NaLi7Se4 (P-43m)

NaLi7Se4 was built from Li2Se (Fm-3m) by replacing 12.5% of the Li by Na in an ordered pattern.

How was it computed?
We optimised the atoms and lattice with plane-wave PBEsol in VASP, keeping the symmetry. We then ran the hybrid HSE06@PBE (GPAW) on the result.

Computing times, on virtual CPUs of a shared server
Method | k-points | One run
PBEsol (VASP) | 5×5×5 | not given
HSE06@PBE (GPAW) | 3×3×3 | 63 s on 2 CPUs
One run is the wall time to compute the 12-atom cell from scratch, at fixed geometry with those k-points, plus any analysis of its bands, orbitals and charges, which differs between methods.

The thermal expansion is from quasi-harmonic theory to first order, for the perfect crystal. Against 85 measured crystals, PBEsol's mean coefficient was typically 8% off in insulators and 12% in metals, mostly too low, and one time in ten a quarter off or more. The phonons were computed in supercells, with k-meshes of their own. The learned potential's expansion is only a rough guide: typically 10% off PBEsol's, and at times a third or more.

Where are the atoms?
data_NaLi7Se4
_symmetry_space_group_name_H-M 'P-43m'
_symmetry_Int_Tables_number 215
_cell_length_a 6.074
_cell_length_b 6.074
_cell_length_c 6.074
_cell_angle_alpha 90
_cell_angle_beta 90
_cell_angle_gamma 90
loop_
_atom_site_label
_atom_site_fract_x
_atom_site_fract_y
_atom_site_fract_z
Na1 0.5 0.5 0.5
Li1 0 0 0.5
Li2 0 0 0
Li3 0 0.5 0.5
Se1 0.2407 0.2407 0.2407

What does the calculation predict?
Property | PBEsol | HSE06@PBE
Band gap (eV) | 2.91 | 3.87
Formation energy (eV/atom) | −1.207 | n/a
Volume per atom (Å³) | 18.67 | n/a
Mean linear thermal expansion coefficient at 300 K (10⁻⁶/K) | 24.4 | n/a

In PBEsol the gap is direct in this ordered cell; the valence edge is mainly Se p; the conduction edge is mainly Li p, Se s and Se d.

What is known of its stability?
At 0 K, PBEsol finds no imaginary vibration at the zone centre. Its PBEsol energy of mixing from Li2Se and Na2Se in the Fm-3m structure is +26 meV/atom.